Relaxed structures: MoAl5

In MoAl5, one Al atom in 30 (next to 9 Al and 3 Mo) was replaced by Mn, Fe or Co. All runs used one cell of 36 atoms, in which the atoms and the lattice relaxed.

Mn substituting for Al (next to 9 Al and 3 Mo) in MoAl5 (C2/c), 1 in 30, spin-polarized, relaxed in r2SCAN:
36
Lattice="0.0003 8.4991 0.0001 7.3595 4.2498 -0.0001 -2.453 -1.4167 -8.7201" pbc="T T T"
Al -0.001 0.002 -8.659
Al 2.455 4.249 -8.651
Mn 4.907 8.499 -8.637
Al -0.79 4.239 -6.565
Al 4.064 7.064 -6.562
Al 4.085 9.946 -6.565
Al -0.838 1.457 -6.539
Al 1.627 2.786 -6.54
Al 4.134 4.263 -6.536
Al 1.602 5.696 -6.54
Al -0.837 7.045 -6.544
Al 1.681 8.498 -6.542
Mo 2.452 1.417 -4.37
Al 2.451 4.248 -4.424
Mo -0.001 5.667 -4.374
Mo 4.908 5.666 -4.361
Al 0.004 8.497 -4.423
Al 4.905 8.502 -4.415
Al 0.004 2.853 -4.289
Al 2.443 7.08 -4.29
Al 4.913 11.315 -4.29
Al 0.845 1.394 -2.185
Al 3.237 2.821 -2.186
Al 5.744 4.296 -2.183
Al 3.302 5.626 -2.183
Al 5.674 7.076 -2.182
Al 3.275 8.536 -2.185
Al 0.841 4.327 -2.147
Al 0.739 7.063 -2.145
Al 5.779 9.855 -2.147
Al -0.001 2.883 -0.066
Al 2.411 7.057 -0.067
Al 4.951 11.309 -0.07
Mo 0.001 0.076 -0.006
Mo 2.517 4.213 -0.007
Mo 4.84 8.462 -0.007

Mn substituting for Al (next to 9 Al and 3 Mo) in MoAl5 (C2/c), 1 in 30, spin-polarized, relaxed in PBEsol:
36
Lattice="-0.0003 8.5001 -0.0004 7.3601 4.2498 -0.0017 -2.4516 -1.4162 -8.6926" pbc="T T T"
Al 0 0.003 -8.626
Al 2.457 4.25 -8.623
Mn 4.908 8.499 -8.594
Al -0.801 4.24 -6.564
Al 4.069 7.075 -6.559
Al 4.091 9.935 -6.566
Al -0.834 1.461 -6.514
Al 1.629 2.781 -6.527
Al 4.14 4.264 -6.52
Al 1.597 5.699 -6.526
Al -0.84 7.046 -6.522
Al 1.683 8.497 -6.521
Mo 2.454 1.417 -4.362
Al 2.45 4.247 -4.417
Mo 0 5.668 -4.365
Mo 4.909 5.666 -4.354
Al 0.007 8.497 -4.409
Al 4.906 8.505 -4.401
Al 0.008 2.865 -4.27
Al 2.442 7.079 -4.271
Al 4.914 11.307 -4.271
Al 0.848 1.396 -2.177
Al 3.235 2.818 -2.178
Al 5.747 4.303 -2.18
Al 3.307 5.623 -2.179
Al 5.668 7.075 -2.179
Al 3.273 8.539 -2.177
Al 0.841 4.353 -2.119
Al 0.719 7.052 -2.119
Al 5.803 9.844 -2.12
Al -0.001 2.91 -0.071
Al 2.389 7.045 -0.073
Al 4.973 11.297 -0.078
Mo 0.002 0.082 -0.009
Mo 2.522 4.208 -0.011
Mo 4.834 8.46 -0.011

Fe substituting for Al (next to 9 Al and 3 Mo) in MoAl5 (C2/c), 1 in 30, spin-polarized, relaxed in r2SCAN:
36
Lattice="-0.0018 8.4918 -0.0011 7.351 4.2443 -0.001 -2.4498 -1.4137 -8.6919" pbc="T T T"
Al -0.001 0.003 -8.631
Al 2.453 4.246 -8.629
Fe 4.897 8.492 -8.555
Al -0.816 4.236 -6.576
Al 4.067 7.076 -6.568
Al 4.089 9.915 -6.58
Al -0.828 1.453 -6.514
Al 1.628 2.787 -6.53
Al 4.126 4.258 -6.522
Al 1.599 5.686 -6.527
Al -0.837 7.048 -6.522
Al 1.67 8.487 -6.522
Mo 2.45 1.417 -4.364
Al 2.445 4.241 -4.412
Mo -0.002 5.662 -4.363
Mo 4.9 5.659 -4.354
Al 0.005 8.489 -4.405
Al 4.898 8.497 -4.403
Al 0.005 2.865 -4.275
Al 2.438 7.072 -4.277
Al 4.906 11.292 -4.276
Al 0.842 1.406 -2.178
Al 3.241 2.813 -2.18
Al 5.736 4.288 -2.18
Al 3.294 5.622 -2.181
Al 5.667 7.071 -2.18
Al 3.262 8.524 -2.18
Al 0.831 4.344 -2.107
Al 0.728 7.043 -2.11
Al 5.796 9.845 -2.106
Al -0.001 2.898 -0.067
Al 2.394 7.042 -0.071
Al 4.954 11.29 -0.073
Mo 0.004 0.084 -0.01
Mo 2.521 4.2 -0.012
Mo 4.823 8.451 -0.012

Fe substituting for Al (next to 9 Al and 3 Mo) in MoAl5 (C2/c), 1 in 30, spin-polarized, relaxed in PBEsol:
36
Lattice="-0.0016 8.4949 -0.0011 7.3515 4.246 -0.0013 -2.4495 -1.4142 -8.6729" pbc="T T T"
Al -0.001 0.004 -8.606
Al 2.454 4.248 -8.608
Fe 4.892 8.489 -8.546
Al -0.826 4.238 -6.576
Al 4.072 7.087 -6.564
Al 4.096 9.909 -6.579
Al -0.824 1.458 -6.494
Al 1.631 2.781 -6.519
Al 4.134 4.261 -6.509
Al 1.592 5.692 -6.517
Al -0.838 7.049 -6.505
Al 1.674 8.488 -6.505
Mo 2.452 1.418 -4.356
Al 2.445 4.243 -4.408
Mo 0.001 5.666 -4.357
Al 0.008 8.492 -4.393
Al 4.898 8.501 -4.395
Al 0.009 2.875 -4.261
Mo 4.901 5.661 -4.349
Al 2.436 7.073 -4.261
Al 4.907 11.291 -4.263
Al 0.845 1.405 -2.171
Al 3.237 2.815 -2.172
Al 5.74 4.299 -2.178
Al 3.299 5.618 -2.177
Al 5.659 7.073 -2.178
Al 3.262 8.529 -2.171
Al 0.83 4.367 -2.087
Al 0.707 7.035 -2.09
Al 5.809 9.836 -2.095
Al -0.002 2.918 -0.07
Al 2.375 7.033 -0.074
Al 4.975 11.285 -0.081
Mo 0.004 0.083 -0.009
Mo 2.52 4.203 -0.011
Mo 4.828 8.456 -0.012

Co substituting for Al (next to 9 Al and 3 Mo) in MoAl5 (C2/c), 1 in 30, spin-polarized, relaxed in r2SCAN:
36
Lattice="-0.0067 8.4993 -0.0026 7.347 4.2439 -0.0022 -2.4479 -1.412 -8.6684" pbc="T T T"
Al 0.007 0.005 -8.605
Al 2.454 4.255 -8.604
Co 4.834 8.461 -8.557
Al -0.842 4.224 -6.588
Al 4.06 7.089 -6.558
Al 4.102 9.911 -6.588
Al -0.817 1.45 -6.494
Al 1.645 2.786 -6.515
Al 4.127 4.269 -6.504
Al 1.577 5.683 -6.523
Al -0.834 7.058 -6.511
Al 1.668 8.496 -6.51
Al 2.444 4.249 -4.404
Mo -0.004 5.669 -4.354
Al 0.006 8.499 -4.393
Al 4.892 8.503 -4.398
Mo 2.449 9.915 -4.355
Al 0.009 2.88 -4.259
Mo 4.9 5.667 -4.342
Al 2.428 7.076 -4.26
Al 4.902 11.298 -4.266
Al 0.847 1.423 -2.169
Al 3.248 2.814 -2.172
Al 5.732 4.299 -2.174
Al 3.293 5.632 -2.168
Al 5.669 7.075 -2.171
Al 3.247 8.519 -2.163
Al 0.828 4.37 -2.078
Al 0.689 7.043 -2.082
Al 5.791 9.84 -2.1
Al 0.017 2.92 -0.062
Al 2.336 7.017 -0.073
Al 4.981 11.303 -0.088
Mo 0.003 0.116 -0.009
Mo 2.545 4.19 -0.009
Mo 4.821 8.453 -0.01

Co substituting for Al (next to 9 Al and 3 Mo) in MoAl5 (C2/c), 1 in 30, spin-polarized, relaxed in PBEsol:
36
Lattice="0.0005 8.4946 -0.0009 7.3561 4.2477 -0.0013 -2.451 -1.415 -8.6559" pbc="T T T"
Al -0.002 0.003 -8.584
Al 2.457 4.248 -8.59
Co 4.901 8.49 -8.55
Al -0.836 4.236 -6.575
Al 4.077 7.101 -6.566
Al 4.11 9.903 -6.578
Al -0.823 1.46 -6.481
Al 1.642 2.774 -6.51
Al 4.139 4.273 -6.5
Al 1.581 5.687 -6.509
Al -0.84 7.05 -6.49
Al 1.676 8.486 -6.493
Al 2.45 4.242 -4.402
Al 0.011 8.494 -4.382
Al 4.9 8.501 -4.395
Mo 2.453 1.417 -4.344
Mo 0.001 5.665 -4.339
Mo 4.905 5.663 -4.339
Al 2.438 7.07 -4.251
Al 4.91 11.289 -4.251
Al 0.011 2.879 -4.25
Al 0.845 1.412 -2.16
Al 3.245 2.811 -2.16
Al 5.744 4.301 -2.171
Al 3.305 5.617 -2.168
Al 5.663 7.073 -2.172
Al 3.26 8.524 -2.161
Al 0.839 4.377 -2.077
Al 0.699 7.035 -2.079
Al 5.821 9.828 -2.085
Al -0.002 2.944 -0.072
Al 2.356 7.023 -0.074
Al 5.004 11.272 -0.082
Mo 0.002 0.09 -0.005
Mo 2.529 4.202 -0.006
Mo 4.828 8.452 -0.011
